Relaxed structures: SrSnO3

In SrSnO3, one Sn atom in 8 was replaced by Nb, In or Bi. All runs used one cell of 40 atoms, in which the atoms and the lattice relaxed.

SrSnO3 (Pnma), relaxed in r2SCAN:
{"group": "Pnma", "cell": {"a": 5.73, "b": 8.087, "c": 5.721}, "sites": [["O", "4c", 0.0135, 0.25, 0.0672], ["O", "8d", 0.2177, 0.0354, 0.7173], ["Sn", "4a", 0, 0, 0], ["Sr", "4c", 0.0268, 0.75, 0.4944]]}

Nb substituting for Sn in SrSnO3 (Pnma), 1 in 8, relaxed in r2SCAN:
{"group": "P-1", "cell": {"a": 8.134, "b": 8.134, "c": 9.945, "alpha": 114.07, "beta": 114.04, "gamma": 90.17}, "sites": [["Nb", "1b", 0, 0, 0.5], ["O", "2i", 0.013, 0.7412, 0.4661], ["O", "2i", 0.0167, 0.2327, 0.0322], ["O", "2i", 0.0948, 0.0816, 0.7408], ["O", "2i", 0.1671, 0.6493, 0.7477], ["O", "2i", 0.1975, 0.4797, 0.9608], ["O", "2i", 0.2284, 0.4493, 0.4614], ["O", "2i", 0.258, 0.0457, 0.5323], ["O", "2i", 0.2981, 0.0158, 0.0305], ["O", "2i", 0.3359, 0.8479, 0.2519], ["O", "2i", 0.4027, 0.4146, 0.25], ["O", "2i", 0.4801, 0.2625, 0.9605], ["O", "2i", 0.4877, 0.7702, 0.5369], ["Sn", "1f", 0.5, 0, 0.5], ["Sn", "1g", 0, 0.5, 0.5], ["Sn", "1h", 0.5, 0.5, 0.5], ["Sn", "2i", 0.2497, 0.2498, 0.9986], ["Sn", "2i", 0.2499, 0.7489, 0.9996], ["Sr", "2i", 0.1373, 0.6058, 0.2492], ["Sr", "2i", 0.1414, 0.1132, 0.2466], ["Sr", "2i", 0.3604, 0.3868, 0.7503], ["Sr", "2i", 0.3691, 0.8903, 0.7536]]}

Nb substituting for Sn in SrSnO3 (Pnma), 1 in 8, relaxed in PBEsol:
{"group": "P-1", "cell": {"a": 8.123, "b": 8.124, "c": 9.922, "alpha": 113.98, "beta": 114.01, "gamma": 90.39}, "sites": [["Nb", "1h", 0.5, 0.5, 0.5], ["O", "2i", 0.0226, 0.3083, 0.0436], ["O", "2i", 0.0564, 0.2741, 0.5432], ["O", "2i", 0.0787, 0.0959, 0.7499], ["O", "2i", 0.1503, 0.6732, 0.7476], ["O", "2i", 0.2362, 0.0219, 0.0437], ["O", "2i", 0.2409, 0.5141, 0.4634], ["O", "2i", 0.2695, 0.4817, 0.9642], ["O", "2i", 0.2725, 0.9867, 0.5416], ["O", "2i", 0.3462, 0.8305, 0.2519], ["O", "2i", 0.4222, 0.4063, 0.2598], ["O", "2i", 0.4506, 0.2417, 0.4654], ["O", "2i", 0.4823, 0.1965, 0.966], ["Sn", "1b", 0, 0, 0.5], ["Sn", "1f", 0.5, 0, 0.5], ["Sn", "1g", 0, 0.5, 0.5], ["Sn", "2i", 0.2487, 0.75, 0.9995], ["Sn", "2i", 0.2499, 0.2502, 0.0011], ["Sr", "2i", 0.1028, 0.6392, 0.25], ["Sr", "2i", 0.1124, 0.1442, 0.2507], ["Sr", "2i", 0.3899, 0.3555, 0.7536], ["Sr", "2i", 0.3948, 0.8666, 0.7538]]}

In substituting for Sn in SrSnO3 (Pnma), 1 in 8, relaxed in r2SCAN:
{"group": "P-1", "cell": {"a": 8.128, "b": 8.128, "c": 9.941, "alpha": 114.09, "beta": 114.07, "gamma": 90.08}, "sites": [["In", "1h", 0.5, 0.5, 0.5], ["O", "2i", 0.0167, 0.2986, 0.034], ["O", "2i", 0.0516, 0.2661, 0.5345], ["O", "2i", 0.0811, 0.0978, 0.7492], ["O", "2i", 0.1549, 0.6662, 0.7515], ["O", "2i", 0.2242, 0.5142, 0.4627], ["O", "2i", 0.2347, 0.016, 0.0336], ["O", "2i", 0.261, 0.4808, 0.9599], ["O", "2i", 0.2662, 0.9832, 0.5357], ["O", "2i", 0.3484, 0.8307, 0.2487], ["O", "2i", 0.4121, 0.3975, 0.2409], ["O", "2i", 0.4467, 0.2231, 0.4617], ["O", "2i", 0.4799, 0.1982, 0.9593], ["Sn", "1b", 0, 0, 0.5], ["Sn", "1f", 0.5, 0, 0.5], ["Sn", "1g", 0, 0.5, 0.5], ["Sn", "2i", 0.2485, 0.2484, 0.9965], ["Sn", "2i", 0.2506, 0.7498, 0.0002], ["Sr", "2i", 0.1103, 0.634, 0.2505], ["Sr", "2i", 0.1156, 0.1442, 0.2502], ["Sr", "2i", 0.3861, 0.36, 0.7479], ["Sr", "2i", 0.3942, 0.8611, 0.7483]]}

In substituting for Sn in SrSnO3 (Pnma), 1 in 8, relaxed in PBEsol:
{"group": "P-1", "cell": {"a": 8.12, "b": 8.12, "c": 9.921, "alpha": 113.99, "beta": 113.99, "gamma": 90.33}, "sites": [["In", "1h", 0.5, 0.5, 0.5], ["O", "2i", 0.0191, 0.3047, 0.0381], ["O", "2i", 0.0573, 0.2682, 0.5381], ["O", "2i", 0.0751, 0.0967, 0.7493], ["O", "2i", 0.1561, 0.6719, 0.7515], ["O", "2i", 0.2228, 0.516, 0.4591], ["O", "2i", 0.2326, 0.0177, 0.0376], ["O", "2i", 0.263, 0.479, 0.956], ["O", "2i", 0.2678, 0.9811, 0.5392], ["O", "2i", 0.3475, 0.8247, 0.2488], ["O", "2i", 0.418, 0.3984, 0.2413], ["O", "2i", 0.4412, 0.2212, 0.4578], ["O", "2i", 0.4777, 0.1923, 0.9553], ["Sn", "1b", 0, 0, 0.5], ["Sn", "1f", 0.5, 0, 0.5], ["Sn", "1g", 0, 0.5, 0.5], ["Sn", "2i", 0.2486, 0.2484, 0.9967], ["Sn", "2i", 0.2507, 0.7498, 0.0002], ["Sr", "2i", 0.1061, 0.6365, 0.2507], ["Sr", "2i", 0.1135, 0.1485, 0.2504], ["Sr", "2i", 0.3882, 0.3562, 0.7478], ["Sr", "2i", 0.3981, 0.859, 0.7482]]}

Bi substituting for Sn in SrSnO3 (Pnma), 1 in 8, spin-polarized, relaxed in r2SCAN:
{"group": "P-1", "cell": {"a": 8.16, "b": 8.163, "c": 9.973, "alpha": 113.97, "beta": 114.05, "gamma": 90.24}, "sites": [["Bi", "1b", 0, 0, 0.5], ["O", "2i", 0.0193, 0.7185, 0.4558], ["O", "2i", 0.0198, 0.2411, 0.0402], ["O", "2i", 0.1009, 0.0782, 0.761], ["O", "2i", 0.1664, 0.6555, 0.7515], ["O", "2i", 0.2032, 0.4818, 0.9656], ["O", "2i", 0.2348, 0.4437, 0.468], ["O", "2i", 0.283, 0.0651, 0.5456], ["O", "2i", 0.3013, 0.0199, 0.0415], ["O", "2i", 0.3268, 0.8498, 0.2493], ["O", "2i", 0.4011, 0.4142, 0.2503], ["O", "2i", 0.4767, 0.7654, 0.5335], ["O", "2i", 0.4835, 0.2636, 0.9655], ["Sn", "1f", 0.5, 0, 0.5], ["Sn", "1g", 0, 0.5, 0.5], ["Sn", "1h", 0.5, 0.5, 0.5], ["Sn", "2i", 0.2493, 0.7508, 0.0007], ["Sn", "2i", 0.2518, 0.2501, 0.003], ["Sr", "2i", 0.1372, 0.6016, 0.2452], ["Sr", "2i", 0.1469, 0.1167, 0.249], ["Sr", "2i", 0.3614, 0.3948, 0.7557], ["Sr", "2i", 0.3667, 0.8911, 0.7526]]}

Bi substituting for Sn in SrSnO3 (Pnma), 1 in 8, spin-polarized, relaxed in PBEsol:
{"group": "P-1", "cell": {"a": 8.155, "b": 8.158, "c": 9.952, "alpha": 113.91, "beta": 113.94, "gamma": 90.51}, "sites": [["Bi", "1b", 0, 0, 0.5], ["O", "2i", 0.0192, 0.7173, 0.4522], ["O", "2i", 0.0214, 0.2386, 0.0437], ["O", "2i", 0.1001, 0.0718, 0.7604], ["O", "2i", 0.1722, 0.6562, 0.7515], ["O", "2i", 0.1965, 0.4794, 0.9615], ["O", "2i", 0.2325, 0.4395, 0.4639], ["O", "2i", 0.2849, 0.0686, 0.5497], ["O", "2i", 0.3071, 0.0217, 0.0449], ["O", "2i", 0.321, 0.8484, 0.2494], ["O", "2i", 0.4026, 0.4198, 0.2501], ["O", "2i", 0.4766, 0.7673, 0.5377], ["O", "2i", 0.4818, 0.2662, 0.9616], ["Sn", "1f", 0.5, 0, 0.5], ["Sn", "1g", 0, 0.5, 0.5], ["Sn", "1h", 0.5, 0.5, 0.5], ["Sn", "2i", 0.2492, 0.7506, 0.0008], ["Sn", "2i", 0.2517, 0.25, 0.0026], ["Sr", "2i", 0.1394, 0.5977, 0.2455], ["Sr", "2i", 0.1507, 0.1148, 0.2491], ["Sr", "2i", 0.3573, 0.3969, 0.7556], ["Sr", "2i", 0.365, 0.8948, 0.7527]]}
